Relaxed structures: ZrC

In ZrC, every C atom was replaced by O or S. Each began in the structure of ZrC, and the atoms and the lattice relaxed within its symmetry.

ZrO (Fm-3m), unstable to distortion according to a learned potential, relaxed in r2SCAN (our DFT code):
{"group": "Fm-3m", "cell": {"a": 4.576}, "sites": [["O", "4b", 0, 0, 0.5], ["Zr", "4a", 0, 0, 0]]}

ZrO (Fm-3m), unstable to distortion according to a learned potential, relaxed in MS0 (VASP):
{"group": "Fm-3m", "cell": {"a": 4.58}, "sites": [["O", "4b", 0, 0, 0.5], ["Zr", "4a", 0, 0, 0]]}

ZrO (Fm-3m), unstable to distortion according to a learned potential, relaxed in LAK (VASP):
{"group": "Fm-3m", "cell": {"a": 4.637}, "sites": [["O", "4b", 0, 0, 0.5], ["Zr", "4a", 0, 0, 0]]}

ZrO (Fm-3m), unstable to distortion according to a learned potential, relaxed in HSE06 (our DFT code):
{"group": "Fm-3m", "cell": {"a": 4.545}, "sites": [["O", "4b", 0, 0, 0.5], ["Zr", "4a", 0, 0, 0]]}

ZrO (Fm-3m), unstable to distortion according to a learned potential, relaxed in LDA (CP2K):
{"group": "Fm-3m", "cell": {"a": 4.497}, "sites": [["O", "4b", 0, 0, 0.5], ["Zr", "4a", 0, 0, 0]]}

ZrS (Fm-3m), unstable to distortion according to a learned potential, relaxed in r2SCAN (our DFT code):
{"group": "Fm-3m", "cell": {"a": 5.224}, "sites": [["S", "4b", 0, 0, 0.5], ["Zr", "4a", 0, 0, 0]]}

ZrS (Fm-3m), unstable to distortion according to a learned potential, relaxed in rev-vdW-DF2 (VASP):
{"group": "Fm-3m", "cell": {"a": 5.209}, "sites": [["S", "4b", 0, 0, 0.5], ["Zr", "4a", 0, 0, 0]]}

ZrS (Fm-3m), unstable to distortion according to a learned potential, relaxed in LAK (VASP):
{"group": "Fm-3m", "cell": {"a": 5.284}, "sites": [["S", "4b", 0, 0, 0.5], ["Zr", "4a", 0, 0, 0]]}

ZrS (Fm-3m), unstable to distortion according to a learned potential, relaxed in LDA (CP2K):
{"group": "Fm-3m", "cell": {"a": 5.122}, "sites": [["S", "4b", 0, 0, 0.5], ["Zr", "4a", 0, 0, 0]]}

ZrO (Fm-3m), held on the lattice of ZrC, relaxed in r2SCAN (our DFT code):
{"group": "Fm-3m", "cell": {"a": 4.711}, "sites": [["O", "4b", 0, 0, 0.5], ["Zr", "4a", 0, 0, 0]]}

ZrO (Fm-3m), held on the lattice of ZrC, relaxed in PBEsol (GPAW):
{"group": "Fm-3m", "cell": {"a": 4.664}, "sites": [["O", "4b", 0, 0, 0.5], ["Zr", "4a", 0, 0, 0]]}

ZrO (Fm-3m), held on the lattice of ZrC, relaxed in MS0 (VASP):
{"group": "Fm-3m", "cell": {"a": 4.707}, "sites": [["O", "4b", 0, 0, 0.5], ["Zr", "4a", 0, 0, 0]]}

ZrO (Fm-3m), held on the lattice of ZrC, relaxed in LAK (VASP):
{"group": "Fm-3m", "cell": {"a": 4.746}, "sites": [["O", "4b", 0, 0, 0.5], ["Zr", "4a", 0, 0, 0]]}

ZrO (Fm-3m), held on the lattice of ZrC, relaxed in HSE06 (our DFT code):
{"group": "Fm-3m", "cell": {"a": 4.691}, "sites": [["O", "4b", 0, 0, 0.5], ["Zr", "4a", 0, 0, 0]]}

ZrO (Fm-3m), held on the lattice of ZrC, relaxed in LDA (CP2K):
{"group": "Fm-3m", "cell": {"a": 4.634}, "sites": [["O", "4b", 0, 0, 0.5], ["Zr", "4a", 0, 0, 0]]}
